Relaxed structures: LaCoNb2O7Br

Biaxial strain was applied to LaCoNb2O7Br in the (001) plane. Positive strain is tensile. The atoms and the rest of the lattice relaxed, so that the only stress is the imposed one.

LaCoNb2O7Br (P4/mmm), -1.5% biaxial strain in the (001) plane, spin-polarized, relaxed in r2SCAN (VASP):
{"group": "P4/mmm", "cell": {"a": 3.829, "c": 11.987}, "sites": [["Br", "1b", 0, 0, 0.5], ["Co", "1d", 0.5, 0.5, 0.5], ["La", "1a", 0, 0, 0], ["Nb", "2h", 0.5, 0.5, 0.1939], ["O", "1c", 0.5, 0.5, 0], ["O", "2h", 0.5, 0.5, 0.3428], ["O", "4i", 0, 0.5, 0.1552]]}

LaCoNb2O7Br (P4/mmm), -1.5% biaxial strain in the (001) plane, spin-polarized, relaxed in PBEsol (GPAW):
{"group": "P4/mmm", "cell": {"a": 3.806, "c": 11.893}, "sites": [["Br", "1b", 0, 0, 0.5], ["Co", "1d", 0.5, 0.5, 0.5], ["La", "1a", 0, 0, 0], ["Nb", "2h", 0.5, 0.5, 0.1933], ["O", "1c", 0.5, 0.5, 0], ["O", "2h", 0.5, 0.5, 0.3426], ["O", "4i", 0, 0.5, 0.1547]]}

LaCoNb2O7Br (P4/mmm), -0.75% biaxial strain in the (001) plane, spin-polarized, relaxed in r2SCAN (VASP):
{"group": "P4/mmm", "cell": {"a": 3.858, "c": 11.904}, "sites": [["Br", "1b", 0, 0, 0.5], ["Co", "1d", 0.5, 0.5, 0.5], ["La", "1a", 0, 0, 0], ["Nb", "2h", 0.5, 0.5, 0.1921], ["O", "1c", 0.5, 0.5, 0], ["O", "2h", 0.5, 0.5, 0.3421], ["O", "4i", 0, 0.5, 0.1548]]}

LaCoNb2O7Br (P4/mmm), -0.75% biaxial strain in the (001) plane, spin-polarized, relaxed in PBEsol (GPAW):
{"group": "P4/mmm", "cell": {"a": 3.835, "c": 11.813}, "sites": [["Br", "1b", 0, 0, 0.5], ["Co", "1d", 0.5, 0.5, 0.5], ["La", "1a", 0, 0, 0], ["Nb", "2h", 0.5, 0.5, 0.1915], ["O", "1c", 0.5, 0.5, 0], ["O", "2h", 0.5, 0.5, 0.3419], ["O", "4i", 0, 0.5, 0.1544]]}

LaCoNb2O7Br (P4/mmm), +0.75% biaxial strain in the (001) plane, spin-polarized, relaxed in r2SCAN (VASP):
{"group": "P4/mmm", "cell": {"a": 3.917, "c": 11.756}, "sites": [["Br", "1b", 0, 0, 0.5], ["Co", "1d", 0.5, 0.5, 0.5], ["La", "1a", 0, 0, 0], ["Nb", "2h", 0.5, 0.5, 0.1889], ["O", "1c", 0.5, 0.5, 0], ["O", "2h", 0.5, 0.5, 0.3408], ["O", "4i", 0, 0.5, 0.154]]}

LaCoNb2O7Br (P4/mmm), +0.75% biaxial strain in the (001) plane, spin-polarized, relaxed in PBEsol (GPAW):
{"group": "P4/mmm", "cell": {"a": 3.893, "c": 11.668}, "sites": [["Br", "1b", 0, 0, 0.5], ["Co", "1d", 0.5, 0.5, 0.5], ["La", "1a", 0, 0, 0], ["Nb", "2h", 0.5, 0.5, 0.1883], ["O", "1c", 0.5, 0.5, 0], ["O", "2h", 0.5, 0.5, 0.3407], ["O", "4i", 0, 0.5, 0.1538]]}

LaCoNb2O7Br (P4/mmm), +1.5% biaxial strain in the (001) plane, spin-polarized, relaxed in r2SCAN (VASP):
{"group": "P4/mmm", "cell": {"a": 3.946, "c": 11.691}, "sites": [["Br", "1b", 0, 0, 0.5], ["Co", "1d", 0.5, 0.5, 0.5], ["La", "1a", 0, 0, 0], ["Nb", "2h", 0.5, 0.5, 0.1875], ["O", "1c", 0.5, 0.5, 0], ["O", "2h", 0.5, 0.5, 0.3403], ["O", "4i", 0, 0.5, 0.1536]]}

LaCoNb2O7Br (P4/mmm), +1.5% biaxial strain in the (001) plane, spin-polarized, relaxed in PBEsol (GPAW):
{"group": "P4/mmm", "cell": {"a": 3.922, "c": 11.605}, "sites": [["Br", "1b", 0, 0, 0.5], ["Co", "1d", 0.5, 0.5, 0.5], ["La", "1a", 0, 0, 0], ["Nb", "2h", 0.5, 0.5, 0.1869], ["O", "1c", 0.5, 0.5, 0], ["O", "2h", 0.5, 0.5, 0.3403], ["O", "4i", 0, 0.5, 0.1535]]}

LaCoNb2O7Br (P4/mmm), +1.5% biaxial strain in the (001) plane, other dimensions held, spin-polarized, relaxed in r2SCAN (VASP):
{"group": "P4/mmm", "cell": {"a": 3.946, "c": 11.826}, "sites": [["Br", "1b", 0, 0, 0.5], ["Co", "1d", 0.5, 0.5, 0.5], ["La", "1a", 0, 0, 0], ["Nb", "2h", 0.5, 0.5, 0.1883], ["O", "1c", 0.5, 0.5, 0], ["O", "2h", 0.5, 0.5, 0.3398], ["O", "4i", 0, 0.5, 0.1539]]}

LaCoNb2O7Br (P4/mmm), +1.5% biaxial strain in the (001) plane, other dimensions held, spin-polarized, relaxed in PBEsol (GPAW):
{"group": "P4/mmm", "cell": {"a": 3.922, "c": 11.738}, "sites": [["Br", "1b", 0, 0, 0.5], ["Co", "1d", 0.5, 0.5, 0.5], ["La", "1a", 0, 0, 0], ["Nb", "2h", 0.5, 0.5, 0.1877], ["O", "1c", 0.5, 0.5, 0], ["O", "2h", 0.5, 0.5, 0.3396], ["O", "4i", 0, 0.5, 0.1537]]}
